Relaxed structures: CrRh6Pt

In CrRh6Pt, every Pt atom was replaced by Ru, Ag or Au. Each began in the structure of CrRh6Pt, and the atoms and the lattice relaxed within its symmetry.

CrRh6Pt (P4/mmm), spin-polarized, relaxed in PBEsol (our DFT code):
{"group": "P4/mmm", "cell": {"a": 3.773, "c": 7.553}, "sites": [["Cr", "1a", 0, 0, 0], ["Pt", "1b", 0, 0, 0.5], ["Rh", "1c", 0.5, 0.5, 0], ["Rh", "1d", 0.5, 0.5, 0.5], ["Rh", "4i", 0, 0.5, 0.2405]]}

CrRh6Ru (P4/mmm), spin-polarized, relaxed in MS-PBEl (VASP) (doubtful):
{"group": "P4/mmm", "cell": {"a": 3.781, "c": 7.587}, "sites": [["Cr", "1a", 0, 0, 0], ["Rh", "1c", 0.5, 0.5, 0], ["Rh", "1d", 0.5, 0.5, 0.5], ["Rh", "4i", 0, 0.5, 0.2513], ["Ru", "1b", 0, 0, 0.5]]}

CrRh6Ag (P4/mmm), spin-polarized, relaxed in r2SCAN (our DFT code):
{"group": "P4/mmm", "cell": {"a": 3.819, "c": 7.677}, "sites": [["Ag", "1b", 0, 0, 0.5], ["Cr", "1a", 0, 0, 0], ["Rh", "1c", 0.5, 0.5, 0], ["Rh", "1d", 0.5, 0.5, 0.5], ["Rh", "4i", 0, 0.5, 0.2387]]}

CrRh6Ag (P4/mmm), spin-polarized, relaxed in MS-PBEl (VASP):
{"group": "P4/mmm", "cell": {"a": 3.808, "c": 7.659}, "sites": [["Ag", "1b", 0, 0, 0.5], ["Cr", "1a", 0, 0, 0], ["Rh", "1c", 0.5, 0.5, 0], ["Rh", "1d", 0.5, 0.5, 0.5], ["Rh", "4i", 0, 0.5, 0.239]]}

CrRh6Au (P4/mmm), spin-polarized, relaxed in r2SCAN (our DFT code):
{"group": "P4/mmm", "cell": {"a": 3.818, "c": 7.708}, "sites": [["Au", "1b", 0, 0, 0.5], ["Cr", "1a", 0, 0, 0], ["Rh", "1c", 0.5, 0.5, 0], ["Rh", "1d", 0.5, 0.5, 0.5], ["Rh", "4i", 0, 0.5, 0.238]]}

CrRh6Au (P4/mmm), spin-polarized, relaxed in MS-PBEl (VASP) (doubtful):
{"group": "P4/mmm", "cell": {"a": 3.804, "c": 7.682}, "sites": [["Au", "1b", 0, 0, 0.5], ["Cr", "1a", 0, 0, 0], ["Rh", "1c", 0.5, 0.5, 0], ["Rh", "1d", 0.5, 0.5, 0.5], ["Rh", "4i", 0, 0.5, 0.2387]]}
